InGaAl4B2P8 (Pm)

This crystal was built from GaAl2BP4 (Pm; itself made from AlP by substitution) by replacing 50% of the Ga by In in an ordered pattern.

Method
We optimised the atoms and lattice with plane-wave PBE in VASP, keeping the symmetry. We then ran the hybrid HSE06@PBE (GPAW) on the result. For comparison we relaxed it with the machine-learned potential PET-OMat-S.

Computing times, on virtual CPUs of a shared server
Method | k-points | One run
PBE (VASP) | 4×7×3 | not given
HSE06@PBE (GPAW) | 2×4×1 | 1.8 min on 2 CPUs
PET-OMat-S | n/a | under 1 s on 1 CPU
One run is the wall time to compute the 16-atom cell from scratch, at fixed geometry with those k-points, plus any analysis of its bands, orbitals and charges, which differs between methods.

The formation energy's elemental references include orthorhombic P.

Structure
Monoclinic, Pm (No. 6), with a = 7.536 Å, b = 3.731 Å, c = 10.755 Å, β = 90.1°
B 1b (0.739, 1/2, 0.7287), 1a (0.515, 0, 0.5082)
Al 1a (0.508, 0, 0.9862), 1b (0.255, 1/2, 0.7363), 1a (0.997, 0, 0.5060), 1b (0.270, 1/2, 0.2660)
P 1a (0.732, 0, 0.8315), 1a (0.257, 0, 0.8637), 1b (0.524, 1/2, 0.6120), 1b (0.971, 1/2, 0.6356), 1a (0.287, 0, 0.4041), 1a (0.723, 0, 0.3938), 1b (0.001, 1/2, 0.1523), 1b (0.504, 1/2, 0.1180)
In 1a (0.983, 0, 0.9941)
Ga 1b (0.735, 1/2, 0.2634)

Properties
Method | Band gap (eV) | Formation energy (eV/atom) | Volume per atom (Å³) | Bulk modulus (GPa)
PBE | 0.70 | −0.332 | 18.90 | n/a
HSE06@PBE | 1.44 | n/a | n/a | n/a
PET-OMat-S | n/a | −0.336 | 18.87 | 89

In PBE the gap is nearly direct; the valence edge is mainly P p.

Stability
At 0 K, PET-OMat-S finds no imaginary vibration in a supercell of 32 atoms. Its PBE energy of mixing from GaAl2BP4 and InAl2BP4 in the Pm structure is −11 meV/atom.